Zr2Pd2LiAg (Amm2)

Zr2Pd2LiAg was modelled from ZrPdAg (I4mm) by replacing 50% of the Ag by Li in an ordered pattern.

Structure relaxed by r2SCAN in a DFT program. Relaxed separately: the hybrid HSE06, PBEsol and the machine-learned potential MACE-MPA-0.

Computing times, on virtual CPUs of a shared AMD EPYC server
Method | k-points | One run
r2SCAN | 7×8×8 | 76 s on 1 CPU
PBEsol | 7×8×8 | 45 s on 1 CPU
r2SCAN+D3(BJ)-ATM | 7×8×8 | 50 s on 1 CPU
HSE06 | 6×7×7 | 92 s on 4 CPUs
MACE-MPA-0 | n/a | under 1 s on 1 CPU
One run is the wall time to compute the 6-atom cell from scratch, at fixed geometry with those k-points, plus any analysis of its bands, orbitals and charges, which differs between methods.

HSE06 tends to make a metal's bands too wide and its moments too large, so a GGA is often nearer to measurement. The density of states is a broadened average over interpolated bands, and can be 20% or more from the value at the Fermi level itself.

The crystal is orthorhombic (Amm2). Its primitive cell in JSON:
{"lattice_angstrom": [[3.4723, -3.4723, 0.0], [-1.7427, -1.7427, -4.3721], [1.7427, 1.7427, -4.3721]], "species": ["Zr", "Zr", "Pd", "Pd", "Li", "Ag"], "fractional": [[0.0, 0.0069, 0.0069], [0.5, 0.4967, 0.4967], [0.0, 0.6633, 0.6633], [0.5, 0.1478, 0.1478], [0.5, 0.8117, 0.8117], [0.0, 0.3299, 0.3299]]}

Property | r2SCAN | HSE06 | PBEsol | MACE-MPA-0
Formation energy (eV/atom) | −0.409 | −0.484 | −0.411 | −0.401
Volume per atom (Å³) | 17.64 | 17.59 | 17.18 | 18.05
Bulk modulus (GPa) | n/a | 116 | n/a | n/a
Density of states at E_F (states/eV per atom) | 0.44 | 0.32 | 0.57 | n/a
Shear modulus (GPa) | n/a | 49 | n/a | n/a
Debye temperature from elasticity (K) | n/a | 316 | n/a | n/a
Highest phonon at Γ (cm⁻¹) | 451 | 460 | 455 | 421

It has no band gap in r2SCAN. It has none in HSE06 either.

At 0 K, r2SCAN finds no imaginary vibration at the zone centre, though PBEsol finds a vibration that is very soft or unstable.